Relaxed structures: K2MoOCl5

In K2MoOCl5, every K atom was replaced by Na or Rb. Each began in the structure of K2MoOCl5, and the atoms and the lattice relaxed within its symmetry.

Na2MoOCl5 (I4mm), spin-polarized, unstable to distortion according to a learned potential, relaxed in PBEsol (VASP):
{"group": "I4mm", "cell": {"a": 6.854, "c": 9.648}, "sites": [["Cl", "2a", 0, 0, 0.49], ["Cl", "8c", 0.2454, 0.2454, 0.7247], ["Mo", "2a", 0, 0, 0.7488], ["Na", "4b", 0, 0.5, 0.0691], ["O", "2a", 0, 0, 0.9237]]}

Na2MoOCl5 (I4mm), spin-polarized, unstable to distortion according to a learned potential, relaxed in r2SCAN (VASP):
{"group": "I4mm", "cell": {"a": 6.951, "c": 9.701}, "sites": [["Cl", "2a", 0, 0, 0.4877], ["Cl", "8c", 0.2443, 0.2443, 0.7229], ["Mo", "2a", 0, 0, 0.7461], ["Na", "4b", 0, 0.5, 0.0775], ["O", "2a", 0, 0, 0.9195]]}

Rb2MoOCl5 (I4mm), held on the lattice of K2MoOCl5, spin-polarized, relaxed in HSE06 (VASP):
{"group": "I4mm", "cell": {"a": 7.106, "c": 9.596}, "sites": [["Cl", "2a", 0, 0, 0.5062], ["Cl", "8c", 0.2371, 0.2371, 0.7464], ["Mo", "2a", 0, 0, 0.7687], ["O", "2a", 0, 0, 0.9426], ["Rb", "4b", 0, 0.5, 0.4983]]}

Rb2MoOCl5 (I4mm), held on the lattice of K2MoOCl5, spin-polarized, relaxed in PBEsol (VASP):
{"group": "I4mm", "cell": {"a": 6.943, "c": 9.356}, "sites": [["Cl", "2a", 0, 0, 0.5019], ["Cl", "8c", 0.2417, 0.2417, 0.7458], ["Mo", "2a", 0, 0, 0.7694], ["O", "2a", 0, 0, 0.9503], ["Rb", "4b", 0, 0.5, 0.4975]]}

Rb2MoOCl5 (I4mm), held on the lattice of K2MoOCl5, spin-polarized, relaxed in r2SCAN (VASP):
{"group": "I4mm", "cell": {"a": 7.012, "c": 9.383}, "sites": [["Cl", "2a", 0, 0, 0.5013], ["Cl", "8c", 0.2412, 0.2412, 0.7461], ["Mo", "2a", 0, 0, 0.7694], ["O", "2a", 0, 0, 0.9493], ["Rb", "4b", 0, 0.5, 0.4976]]}
